Relaxed structures: AgIn

Films of AgIn with (100) faces were cut to different thicknesses. Each has the bulk's composition, and bare surfaces. Indices refer to the conventional cell of the ordered crystal (C2/m). The in-plane lattice was held at the bulk's, and all atoms relaxed.

The (100) surface of AgIn (C2/m), 7.2 Å film, relaxed in r2SCAN (VASP):
6
Lattice="4.9163 0 0 0 3.5653 0 0 0 17.7758" pbc="T T F"
In 1.042 1.783 6.273
Ag 3.532 0 6.641
In 1.753 0 8.888
Ag 4.211 1.783 8.888
Ag 4.89 0 11.135
In 2.464 1.783 11.503

The (100) surface of AgIn (C2/m), 7.2 Å film, relaxed in PBEsol (GPAW):
6
Lattice="4.839 0 0 0 3.4827 0 0 0 17.7758" pbc="T T F"
In 1.031 1.741 6.273
Ag 3.487 0 6.651
In 1.726 0 8.888
Ag 4.145 1.741 8.888
Ag 4.804 0 11.125
In 2.42 1.741 11.503

The (100) surface of AgIn (C2/m), 9.6 Å film, relaxed in r2SCAN (VASP):
8
Lattice="4.9163 0 0 0 3.5653 0 0 0 20.1637" pbc="T T F"
In 2.451 1.783 6.212
Ag 4.843 0 6.668
In 1.778 0 8.83
Ag 4.179 1.783 8.921
Ag 0.204 0 11.243
In 2.605 1.783 11.334
Ag 4.457 1.783 13.496
In 1.932 0 13.951

The (100) surface of AgIn (C2/m), 9.6 Å film, relaxed in PBEsol (GPAW):
8
Lattice="4.839 0 0 0 3.4827 0 0 0 20.1637" pbc="T T F"
In 2.425 1.741 6.246
Ag 4.79 0 6.674
In 1.747 0 8.845
Ag 4.125 1.741 8.925
Ag 0.189 0 11.239
In 2.567 1.741 11.318
Ag 4.363 1.741 13.49
In 1.889 0 13.917

The (100) surface of AgIn (C2/m), 11.9 Å film, relaxed in r2SCAN (VASP):
10
Lattice="4.9163 0 0 0 3.5653 0 0 0 22.5516" pbc="T T F"
In 1.616 1.783 6.079
Ag 4.032 0 6.748
In 1.758 0 8.758
Ag 4.293 1.783 8.976
Ag 0.172 0 11.276
In 2.63 1.783 11.276
Ag 0.966 1.783 13.575
In 3.502 0 13.793
Ag 1.227 0 15.803
In 3.643 1.783 16.473

The (100) surface of AgIn (C2/m), 11.9 Å film, relaxed in PBEsol (GPAW):
10
Lattice="4.839 0 0 0 3.4827 0 0 0 22.5516" pbc="T T F"
In 1.638 1.741 6.103
Ag 4.04 0 6.763
In 1.751 0 8.766
Ag 4.227 1.741 8.996
Ag 0.169 0 11.276
In 2.588 1.741 11.276
Ag 0.95 1.741 13.556
In 3.425 0 13.786
Ag 1.137 0 15.789
In 3.539 1.741 16.448

The (100) surface of AgIn (C2/m), 14.3 Å film, relaxed in r2SCAN (VASP):
12
Lattice="4.9163 0 0 0 3.5653 0 0 0 24.9396" pbc="T T F"
In 2.207 1.783 6.142
Ag 4.639 0 6.637
In 1.667 0 8.776
Ag 4.035 1.783 8.845
Ag 0.043 0 11.124
In 2.481 1.783 11.289
In 3.655 0 13.651
Ag 1.177 1.783 13.816
Ag 2.101 0 16.094
In 4.469 1.783 16.163
Ag 1.497 1.783 18.302
In 3.929 0 18.798

The (100) surface of AgIn (C2/m), 14.3 Å film, relaxed in PBEsol (GPAW):
12
Lattice="4.839 0 0 0 3.4827 0 0 0 24.9396" pbc="T T F"
In 2.196 1.741 6.173
Ag 4.587 0 6.645
In 1.636 0 8.796
Ag 3.988 1.741 8.862
Ag 0.052 0 11.146
In 2.454 1.741 11.291
In 3.585 0 13.649
Ag 1.148 1.741 13.793
Ag 2.051 0 16.078
In 4.404 1.741 16.144
Ag 1.452 1.741 18.294
In 3.843 0 18.767
